Relaxed structures: MgLaHg2

Films of MgLaHg2 with (110) faces were cut to different thicknesses. Each has the bulk's composition, and bare surfaces. The in-plane lattice was held at the bulk's, and all atoms relaxed.

The (110) surface of MgLaHg2 (Fm-3m), 5.3 Å film, relaxed in PBE (VASP):
8
Lattice="7.4452 0 0 0 5.2645 0 0 0 15.6323" pbc="T T F"
Hg 1.795 0 6.193
Hg 5.651 0 6.193
Mg 3.723 2.632 6.423
La 0 2.632 6.97
La 3.723 0 8.662
Mg 0 0 9.209
Hg 1.928 2.632 9.44
Hg 5.517 2.632 9.44

The (110) surface of MgLaHg2 (Fm-3m), 7.9 Å film, relaxed in PBE (VASP):
12
Lattice="7.4452 0 0 0 5.2645 0 0 0 18.2645" pbc="T T F"
Hg 1.974 0 6.38
Hg 5.471 0 6.38
La 0 2.632 6.517
Mg 3.723 2.632 6.735
Mg 0 0 9.132
La 3.723 0 9.132
Hg 1.776 2.632 9.132
Hg 5.67 2.632 9.132
Mg 3.723 2.632 11.53
La 0 2.632 11.747
Hg 1.974 0 11.885
Hg 5.471 0 11.885

The (110) surface of MgLaHg2 (Fm-3m), 10.5 Å film, relaxed in PBE (VASP):
16
Lattice="7.4452 0 0 0 5.2645 0 0 0 20.8968" pbc="T T F"
Hg 1.94 0 6.305
Hg 5.505 0 6.305
La 0 2.632 6.574
Mg 3.723 2.632 6.674
La 3.723 0 9.033
Mg 0 0 9.224
Hg 1.798 2.632 9.173
Hg 5.647 2.632 9.173
Hg 1.924 0 11.724
Hg 5.521 0 11.724
Mg 3.723 2.632 11.673
La 0 2.632 11.864
Mg 0 0 14.223
La 3.723 0 14.323
Hg 1.783 2.632 14.592
Hg 5.663 2.632 14.592
